Tetragonal MnNbZn6 from first principles

This crystal was derived from HfNbZn6 (P4/mmm) by replacing Hf by Mn.

The geometry is from r2SCAN (our DFT code, 500 eV cutoff) under symmetry constraints. Values from the hybrid HSE06 (our DFT code) and PBEsol (our DFT code) follow a separate relaxation.

Computing times, on virtual CPUs of a shared AMD EPYC server
Method | k-points | One run
r2SCAN (our DFT code) | 9×9×5 | 84 s on 1 CPU
r2SCAN (VASP) | 9×9×5 | not given
PBEsol (our DFT code) | 9×9×5 | 45 s on 1 CPU
r2SCAN+rVV10 (our DFT code) | 9×9×5 | 44 s on 1 CPU
HSE12s (our DFT code) | 7×7×4 | 56 s on 6 CPUs
HSE06 (our DFT code) | 7×7×4 | 58 s on 6 CPUs
One run is the wall time to compute the 8-atom cell from scratch, at fixed geometry with those k-points, plus any analysis of its bands, orbitals and charges, which differs between methods.

r2SCAN tends to overstate a metal's moments. The formation energy's elemental references include antiferromagnetic fcc Mn. HSE06 tends to make a metal's bands too wide and its moments too large, so a GGA is often nearer to measurement. Bulk MnNbZn6 was computed with parallel spins. At its relaxed geometry under PBEsol, the lower of two antiparallel starts ends within 15 meV per magnetic atom, so the true order is left open. That test may not hold for r2SCAN, which finds much larger moments.

data_MnNbZn6
_symmetry_space_group_name_H-M 'P4/mmm'
_symmetry_Int_Tables_number 123
_cell_length_a 3.929
_cell_length_b 3.929
_cell_length_c 7.429
_cell_angle_alpha 90
_cell_angle_beta 90
_cell_angle_gamma 90
loop_
_atom_site_label
_atom_site_fract_x
_atom_site_fract_y
_atom_site_fract_z
Zn1 0.5 0.5 0
Zn2 0.5 0.5 0.5
Zn3 0 0.5 0.2421
Nb1 0 0 0.5
Mn1 0 0 0

Property | Method and value
Formation energy (eV/atom) | r2SCAN gives −0.130, HSE06 gives −0.089, PBEsol gives −0.088
Spin moment per atom (μB) | r2SCAN gives 0.34, HSE06 gives 0.40, PBEsol gives 0.24
Volume per atom (Å³) | r2SCAN gives 14.34, HSE06 gives 15.07, PBEsol gives 13.76
Bulk modulus (GPa) | PBEsol gives 127

It has no band gap in r2SCAN, and the states at the Fermi level are mainly Nb d, Mn d and Zn p. It has none in HSE12s or HSE06 either. r2SCAN-L in the program VASP has no result, as it failed a test of convergence.

At 0 K, PBEsol finds no imaginary vibration at the zone centre.